Relaxed structures: Sb2Te

In Sb2Te, one Sb atom in 24 (site 2 of 3) was replaced by Ti or Ga. All runs used one cell of 36 atoms, in which the atoms and the lattice relaxed.

Sb2Te (P-3m1), relaxed in rev-vdW-DF2 (VASP):
{"group": "P-3m1", "cell": {"a": 4.35, "c": 17.559}, "sites": [["Sb", "2c", 0, 0, 0.3466], ["Sb", "2d", "1/3", "2/3", 0.5652], ["Sb", "2d", "1/3", "2/3", 0.8882], ["Te", "1a", 0, 0, 0], ["Te", "2d", "1/3", "2/3", 0.2089]]}

Sb2Te (P-3m1), relaxed in BEEF-vdW (VASP):
{"group": "P-3m1", "cell": {"a": 4.381, "c": 18.531}, "sites": [["Sb", "2c", 0, 0, 0.3482], ["Sb", "2d", "1/3", "2/3", 0.108], ["Sb", "2d", "1/3", "2/3", 0.4315], ["Te", "1a", 0, 0, 0], ["Te", "2d", "1/3", "2/3", 0.8002]]}

Ti substituting for Sb (site 2 of 3) in Sb2Te (P-3m1), 1 in 24, spin-polarized, relaxed in r2SCAN+D3(BJ) (VASP):
{"group": "P3m1", "cell": {"a": 8.578, "c": 17.705}, "sites": [["Sb", "1a", 0, 0, 0.4342], ["Sb", "1b", "1/3", "2/3", 0.3474], ["Sb", "1b", "1/3", "2/3", 0.651], ["Sb", "1c", "2/3", "1/3", 0.566], ["Sb", "1c", "2/3", "1/3", 0.8844], ["Sb", "3d", 0.0007, 0.5004, 0.4339], ["Sb", "3d", 0.001, 0.5005, 0.1126], ["Sb", "3d", 0.1651, 0.3301, 0.8942], ["Sb", "3d", 0.1663, 0.3326, 0.5654], ["Sb", "3d", 0.3326, 0.1663, 0.3476], ["Sb", "3d", 0.3329, 0.1665, 0.6523], ["Te", "1a", 0, 0, 0.7955], ["Te", "1b", "1/3", "2/3", 0.0011], ["Te", "1c", "2/3", "1/3", 0.2075], ["Te", "3d", 0.0003, 0.5002, 0.7959], ["Te", "3d", 0.1545, 0.309, 0.196], ["Te", "3d", 0.3153, 0.1576, 0.0063], ["Ti", "1a", 0, 0, 0.1009]]}

Ti substituting for Sb (site 2 of 3) in Sb2Te (P-3m1), 1 in 24, spin-polarized, relaxed in rev-vdW-DF2 (VASP):
{"group": "P3m1", "cell": {"a": 8.664, "c": 17.507}, "sites": [["Sb", "1a", 0, 0, 0.4344], ["Sb", "1b", "1/3", "2/3", 0.3438], ["Sb", "1b", "1/3", "2/3", 0.6533], ["Sb", "1c", "2/3", "1/3", 0.5656], ["Sb", "1c", "2/3", "1/3", 0.8848], ["Sb", "3d", 0.001, 0.5005, 0.1141], ["Sb", "3d", 0.0016, 0.5008, 0.4333], ["Sb", "3d", 0.1654, 0.3308, 0.8923], ["Sb", "3d", 0.1664, 0.3329, 0.5652], ["Sb", "3d", 0.3321, 0.166, 0.3452], ["Sb", "3d", 0.3331, 0.1665, 0.6543], ["Te", "1a", 0, 0, 0.7923], ["Te", "1b", "1/3", "2/3", 0.0011], ["Te", "1c", "2/3", "1/3", 0.2102], ["Te", "3d", 0.1519, 0.3037, 0.1989], ["Te", "3d", 0.3135, 0.1567, 0.008], ["Te", "3d", 0.5, 0.0001, 0.7932], ["Ti", "1a", 0, 0, 0.1014]]}

Ti substituting for Sb (site 2 of 3) in Sb2Te (P-3m1), 1 in 24, spin-polarized, relaxed in BEEF-vdW (VASP):
{"group": "P3m1", "cell": {"a": 8.715, "c": 18.587}, "sites": [["Sb", "1a", 0, 0, 0.4304], ["Sb", "1b", "1/3", "2/3", 0.346], ["Sb", "1b", "1/3", "2/3", 0.6513], ["Sb", "1c", "2/3", "1/3", 0.5689], ["Sb", "1c", "2/3", "1/3", 0.8852], ["Sb", "3d", 0.001, 0.5005, 0.4301], ["Sb", "3d", 0.0022, 0.5011, 0.1109], ["Sb", "3d", 0.1646, 0.3292, 0.8973], ["Sb", "3d", 0.1664, 0.3327, 0.5686], ["Sb", "3d", 0.3328, 0.1664, 0.3469], ["Sb", "3d", 0.3331, 0.1665, 0.6523], ["Te", "1a", 0, 0, 0.8024], ["Te", "1b", "1/3", "2/3", 0.0014], ["Te", "1c", "2/3", "1/3", 0.2014], ["Te", "3d", 0.0007, 0.5004, 0.8021], ["Te", "3d", 0.1537, 0.3074, 0.1906], ["Te", "3d", 0.3131, 0.1566, 0.0067], ["Ti", "1a", 0, 0, 0.0965]]}

Ga substituting for Sb (site 2 of 3) in Sb2Te (P-3m1), 1 in 24, relaxed in r2SCAN+D3(BJ) (VASP):
{"group": "P3m1", "cell": {"a": 8.548, "c": 17.705}, "sites": [["Ga", "1a", 0, 0, 0.1126], ["Sb", "1a", 0, 0, 0.434], ["Sb", "1b", "1/3", "2/3", 0.3419], ["Sb", "1b", "1/3", "2/3", 0.6553], ["Sb", "1c", "2/3", "1/3", 0.564], ["Sb", "1c", "2/3", "1/3", 0.9027], ["Sb", "3d", 0.0018, 0.5009, 0.112], ["Sb", "3d", 0.0032, 0.5016, 0.4321], ["Sb", "3d", 0.1668, 0.3335, 0.8885], ["Sb", "3d", 0.1677, 0.3353, 0.5662], ["Sb", "3d", 0.3326, 0.1663, 0.3466], ["Sb", "3d", 0.3349, 0.1675, 0.652], ["Te", "1a", 0, 0, 0.7912], ["Te", "1b", "1/3", "2/3", 0.9996], ["Te", "1c", "2/3", "1/3", 0.208], ["Te", "3d", 0.1618, 0.3236, 0.2034], ["Te", "3d", 0.3255, 0.1628, 0.0016], ["Te", "3d", 0.5022, 0.0044, 0.7945]]}

Ga substituting for Sb (site 2 of 3) in Sb2Te (P-3m1), 1 in 24, relaxed in rev-vdW-DF2 (VASP):
{"group": "P3m1", "cell": {"a": 8.622, "c": 17.641}, "sites": [["Ga", "1a", 0, 0, 0.1116], ["Sb", "1a", 0, 0, 0.435], ["Sb", "1b", "1/3", "2/3", 0.3393], ["Sb", "1b", "1/3", "2/3", 0.6572], ["Sb", "1c", "2/3", "1/3", 0.5629], ["Sb", "1c", "2/3", "1/3", 0.9006], ["Sb", "3d", 0.0024, 0.5012, 0.1137], ["Sb", "3d", 0.0043, 0.5021, 0.4326], ["Sb", "3d", 0.1668, 0.3336, 0.8875], ["Sb", "3d", 0.1679, 0.3358, 0.5659], ["Sb", "3d", 0.3327, 0.1663, 0.3458], ["Sb", "3d", 0.3352, 0.1676, 0.6532], ["Te", "1a", 0, 0, 0.7888], ["Te", "1b", "1/3", "2/3", 0.9999], ["Te", "1c", "2/3", "1/3", 0.2107], ["Te", "3d", 0.1623, 0.3246, 0.2068], ["Te", "3d", 0.3272, 0.1636, 0.001], ["Te", "3d", 0.5022, 0.0043, 0.7915]]}

Ga substituting for Sb (site 2 of 3) in Sb2Te (P-3m1), 1 in 24, relaxed in BEEF-vdW (VASP):
{"group": "P3m1", "cell": {"a": 8.696, "c": 18.589}, "sites": [["Ga", "1a", 0, 0, 0.1126], ["Sb", "1a", 0, 0, 0.4307], ["Sb", "1b", "1/3", "2/3", 0.3428], ["Sb", "1b", "1/3", "2/3", 0.6555], ["Sb", "1c", "2/3", "1/3", 0.5682], ["Sb", "1c", "2/3", "1/3", 0.906], ["Sb", "3d", 0.0023, 0.5012, 0.1092], ["Sb", "3d", 0.0025, 0.5012, 0.4293], ["Sb", "3d", 0.1675, 0.3351, 0.5698], ["Sb", "3d", 0.1676, 0.3353, 0.8896], ["Sb", "3d", 0.3331, 0.1666, 0.3467], ["Sb", "3d", 0.3343, 0.1671, 0.6525], ["Te", "1a", 0, 0, 0.7972], ["Te", "1b", "1/3", "2/3", 0.9994], ["Te", "1c", "2/3", "1/3", 0.2014], ["Te", "3d", 0.1643, 0.3286, 0.1985], ["Te", "3d", 0.3293, 0.1647, 0], ["Te", "3d", 0.5015, 0.003, 0.7998]]}
